Relaxed structures: HfTaSnS6

In HfTaSnS6, one S atom in 24 (site 3 of 6) was replaced by F, Se or I. All runs used one cell of 36 atoms, in which the atoms and the lattice relaxed.

HfTaSnS6 (P3m1), relaxed in rVV10:
{"group": "P3m1", "cell": {"a": 3.606, "c": 17.633}, "sites": [["Hf", "1a", 0, 0, 0.0025], ["S", "1b", "1/3", "2/3", 0.2507], ["S", "1b", "1/3", "2/3", 0.5775], ["S", "1b", "1/3", "2/3", 0.9185], ["S", "1c", "2/3", "1/3", 0.0867], ["S", "1c", "2/3", "1/3", 0.4152], ["S", "1c", "2/3", "1/3", 0.7515], ["Sn", "1a", 0, 0, 0.6645], ["Ta", "1a", 0, 0, 0.333]]}

HfTaSnS6 (P3m1), relaxed in HSE06+D3(BJ):
{"group": "P3m1", "cell": {"a": 3.509, "c": 17.1}, "sites": [["Hf", "1a", 0, 0, 0.0027], ["S", "1b", "1/3", "2/3", 0.2486], ["S", "1b", "1/3", "2/3", 0.5769], ["S", "1b", "1/3", "2/3", 0.9161], ["S", "1c", "2/3", "1/3", 0.0895], ["S", "1c", "2/3", "1/3", 0.4175], ["S", "1c", "2/3", "1/3", 0.7515], ["Sn", "1a", 0, 0, 0.6642], ["Ta", "1a", 0, 0, 0.333]]}

F substituting for S (site 3 of 6) in HfTaSnS6 (P3m1), 1 in 24, relaxed in r2SCAN+D3(BJ):
{"group": "P3m1", "cell": {"a": 7.089, "c": 17.671}, "sites": [["F", "1a", 0, 0, 0.3935], ["Hf", "1b", "1/3", "2/3", 0.9981], ["Hf", "3d", 0.3332, 0.1666, 0.9982], ["S", "1a", 0, 0, 0.0819], ["S", "1a", 0, 0, 0.7487], ["S", "1c", "2/3", "1/3", 0.2487], ["S", "1c", "2/3", "1/3", 0.5864], ["S", "1c", "2/3", "1/3", 0.9151], ["S", "3d", 0.0003, 0.5002, 0.082], ["S", "3d", 0.001, 0.5005, 0.7482], ["S", "3d", 0.1649, 0.3298, 0.2531], ["S", "3d", 0.166, 0.3319, 0.5853], ["S", "3d", 0.1666, 0.3332, 0.9149], ["S", "3d", 0.5021, 0.0043, 0.4237], ["Sn", "1b", "1/3", "2/3", 0.3393], ["Sn", "3d", 0.3399, 0.17, 0.3348], ["Ta", "1b", "1/3", "2/3", 0.666], ["Ta", "3d", 0.3333, 0.1666, 0.6674]]}

F substituting for S (site 3 of 6) in HfTaSnS6 (P3m1), 1 in 24, relaxed in rVV10:
{"group": "P3m1", "cell": {"a": 7.197, "c": 17.61}, "sites": [["F", "1a", 0, 0, 0.3965], ["Hf", "1b", "1/3", "2/3", 0.998], ["Hf", "3d", 0.3332, 0.1666, 0.9981], ["S", "1a", 0, 0, 0.0827], ["S", "1a", 0, 0, 0.75], ["S", "1c", "2/3", "1/3", 0.2465], ["S", "1c", "2/3", "1/3", 0.5853], ["S", "1c", "2/3", "1/3", 0.9139], ["S", "3d", 0.0004, 0.5002, 0.0828], ["S", "3d", 0.0009, 0.5004, 0.7493], ["S", "3d", 0.1653, 0.3306, 0.2507], ["S", "3d", 0.166, 0.332, 0.5841], ["S", "3d", 0.1666, 0.3332, 0.9137], ["S", "3d", 0.5015, 0.003, 0.4263], ["Sn", "1b", "1/3", "2/3", 0.3395], ["Sn", "3d", 0.3398, 0.1699, 0.3347], ["Ta", "1b", "1/3", "2/3", 0.666], ["Ta", "3d", 0.333, 0.1665, 0.6674]]}

F substituting for S (site 3 of 6) in HfTaSnS6 (P3m1), 1 in 24, relaxed in HSE06+D3(BJ):
{"group": "P3m1", "cell": {"a": 7.0, "c": 17.05}, "sites": [["F", "1a", 0, 0, 0.3969], ["Hf", "1b", "1/3", "2/3", 0.998], ["Hf", "3d", 0.3332, 0.1666, 0.9982], ["S", "1a", 0, 0, 0.0856], ["S", "1a", 0, 0, 0.7521], ["S", "1c", "2/3", "1/3", 0.2463], ["S", "1c", "2/3", "1/3", 0.5829], ["S", "1c", "2/3", "1/3", 0.9113], ["S", "3d", 0.0005, 0.5003, 0.0859], ["S", "3d", 0.0013, 0.5006, 0.7513], ["S", "3d", 0.1642, 0.3285, 0.2508], ["S", "3d", 0.1656, 0.3312, 0.5811], ["S", "3d", 0.1666, 0.3332, 0.9111], ["S", "3d", 0.5021, 0.0042, 0.4265], ["Sn", "1b", "1/3", "2/3", 0.3389], ["Sn", "3d", 0.3402, 0.1701, 0.3354], ["Ta", "1b", "1/3", "2/3", 0.6653], ["Ta", "3d", 0.3328, 0.1664, 0.6672]]}

Se substituting for S (site 3 of 6) in HfTaSnS6 (P3m1), 1 in 24, relaxed in r2SCAN+D3(BJ):
{"group": "P3m1", "cell": {"a": 7.119, "c": 17.78}, "sites": [["Hf", "1b", "1/3", "2/3", 0.9972], ["Hf", "3d", 0.3333, 0.1667, 0.9972], ["S", "1a", 0, 0, 0.0796], ["S", "1a", 0, 0, 0.7487], ["S", "1c", "2/3", "1/3", 0.2493], ["S", "1c", "2/3", "1/3", 0.5876], ["S", "1c", "2/3", "1/3", 0.9146], ["S", "3d", 0, 0.5, 0.0796], ["S", "3d", 0.1667, 0.3333, 0.9146], ["S", "3d", 0.1668, 0.3336, 0.2496], ["S", "3d", 0.1669, 0.3338, 0.5879], ["S", "3d", 0.5001, 0.0002, 0.7489], ["S", "3d", 0.5004, 0.0007, 0.418], ["Se", "1a", 0, 0, 0.4268], ["Sn", "1b", "1/3", "2/3", 0.3342], ["Sn", "3d", 0.3345, 0.1672, 0.3336], ["Ta", "1b", "1/3", "2/3", 0.6686], ["Ta", "3d", 0.3336, 0.1668, 0.6683]]}

Se substituting for S (site 3 of 6) in HfTaSnS6 (P3m1), 1 in 24, relaxed in rVV10:
{"group": "P3m1", "cell": {"a": 7.227, "c": 17.698}, "sites": [["Hf", "1b", "1/3", "2/3", 0.9973], ["Hf", "3d", 0.3333, 0.1667, 0.9973], ["S", "1a", 0, 0, 0.0808], ["S", "1a", 0, 0, 0.7499], ["S", "1c", "2/3", "1/3", 0.2468], ["S", "1c", "2/3", "1/3", 0.5862], ["S", "1c", "2/3", "1/3", 0.9136], ["S", "3d", 0, 0.5, 0.0808], ["S", "3d", 0.1666, 0.3333, 0.9135], ["S", "3d", 0.1669, 0.3337, 0.5867], ["S", "3d", 0.167, 0.334, 0.2471], ["S", "3d", 0.5001, 0.0001, 0.7502], ["S", "3d", 0.5005, 0.001, 0.4203], ["Se", "1a", 0, 0, 0.4295], ["Sn", "1b", "1/3", "2/3", 0.3344], ["Sn", "3d", 0.3344, 0.1672, 0.3334], ["Ta", "1b", "1/3", "2/3", 0.6685], ["Ta", "3d", 0.334, 0.167, 0.6683]]}

Se substituting for S (site 3 of 6) in HfTaSnS6 (P3m1), 1 in 24, relaxed in HSE06+D3(BJ):
{"group": "P3m1", "cell": {"a": 7.031, "c": 17.151}, "sites": [["Hf", "1b", "1/3", "2/3", 0.9971], ["Hf", "3d", 0.3333, 0.1667, 0.9972], ["S", "1a", 0, 0, 0.0834], ["S", "1a", 0, 0, 0.7518], ["S", "1c", "2/3", "1/3", 0.2468], ["S", "1c", "2/3", "1/3", 0.5836], ["S", "1c", "2/3", "1/3", 0.9109], ["S", "3d", 0.0001, 0.5, 0.0834], ["S", "3d", 0.1666, 0.3333, 0.9108], ["S", "3d", 0.167, 0.334, 0.2472], ["S", "3d", 0.167, 0.334, 0.5841], ["S", "3d", 0.5002, 0.0003, 0.7521], ["S", "3d", 0.5005, 0.001, 0.4212], ["Se", "1a", 0, 0, 0.4299], ["Sn", "1b", "1/3", "2/3", 0.3349], ["Sn", "3d", 0.3344, 0.1672, 0.3338], ["Ta", "1b", "1/3", "2/3", 0.6683], ["Ta", "3d", 0.3338, 0.1669, 0.6679]]}

I substituting for S (site 3 of 6) in HfTaSnS6 (P3m1), 1 in 24, relaxed in r2SCAN+D3(BJ):
{"group": "P3m1", "cell": {"a": 7.14, "c": 18.098}, "sites": [["Hf", "1b", "1/3", "2/3", 0.9964], ["Hf", "3d", 0.3333, 0.1666, 0.9968], ["I", "1a", 0, 0, 0.4386], ["S", "1a", 0, 0, 0.0779], ["S", "1a", 0, 0, 0.7526], ["S", "1c", "2/3", "1/3", 0.2389], ["S", "1c", "2/3", "1/3", 0.5945], ["S", "1c", "2/3", "1/3", 0.9161], ["S", "3d", 0.0005, 0.5003, 0.0777], ["S", "3d", 0.1665, 0.333, 0.916], ["S", "3d", 0.1675, 0.3351, 0.2454], ["S", "3d", 0.1677, 0.3353, 0.5957], ["S", "3d", 0.5005, 0.001, 0.7533], ["S", "3d", 0.5013, 0.0027, 0.4103], ["Sn", "1b", "1/3", "2/3", 0.3304], ["Sn", "3d", 0.344, 0.172, 0.3236], ["Ta", "1b", "1/3", "2/3", 0.6753], ["Ta", "3d", 0.3344, 0.1672, 0.6742]]}

I substituting for S (site 3 of 6) in HfTaSnS6 (P3m1), 1 in 24, relaxed in rVV10:
{"group": "P3m1", "cell": {"a": 7.246, "c": 18.062}, "sites": [["Hf", "1b", "1/3", "2/3", 0.9962], ["Hf", "3d", 0.3333, 0.1666, 0.9968], ["I", "1a", 0, 0, 0.4412], ["S", "1a", 0, 0, 0.0787], ["S", "1a", 0, 0, 0.754], ["S", "1c", "2/3", "1/3", 0.236], ["S", "1c", "2/3", "1/3", 0.5937], ["S", "1c", "2/3", "1/3", 0.9151], ["S", "3d", 0.0006, 0.5003, 0.0784], ["S", "3d", 0.1664, 0.3329, 0.9149], ["S", "3d", 0.1678, 0.3357, 0.5953], ["S", "3d", 0.1683, 0.3366, 0.2426], ["S", "3d", 0.5005, 0.0011, 0.755], ["S", "3d", 0.5018, 0.0036, 0.4123], ["Sn", "1b", "1/3", "2/3", 0.3311], ["Sn", "3d", 0.3439, 0.1719, 0.3226], ["Ta", "1b", "1/3", "2/3", 0.6759], ["Ta", "3d", 0.3351, 0.1676, 0.6748]]}

I substituting for S (site 3 of 6) in HfTaSnS6 (P3m1), 1 in 24, relaxed in HSE06+D3(BJ):
{"group": "P3m1", "cell": {"a": 7.048, "c": 17.407}, "sites": [["Hf", "1b", "1/3", "2/3", 0.9964], ["Hf", "3d", 0.3333, 0.1666, 0.9971], ["I", "1a", 0, 0, 0.4408], ["S", "1a", 0, 0, 0.0824], ["S", "1a", 0, 0, 0.7549], ["S", "1c", "2/3", "1/3", 0.2363], ["S", "1c", "2/3", "1/3", 0.5893], ["S", "1c", "2/3", "1/3", 0.9125], ["S", "3d", 0.0008, 0.5004, 0.082], ["S", "3d", 0.1664, 0.3328, 0.9122], ["S", "3d", 0.1681, 0.3362, 0.2436], ["S", "3d", 0.1683, 0.3367, 0.591], ["S", "3d", 0.5008, 0.0017, 0.7561], ["S", "3d", 0.5021, 0.0041, 0.4143], ["Sn", "1b", "1/3", "2/3", 0.3324], ["Sn", "3d", 0.344, 0.172, 0.324], ["Ta", "1b", "1/3", "2/3", 0.6749], ["Ta", "3d", 0.335, 0.1675, 0.673]]}
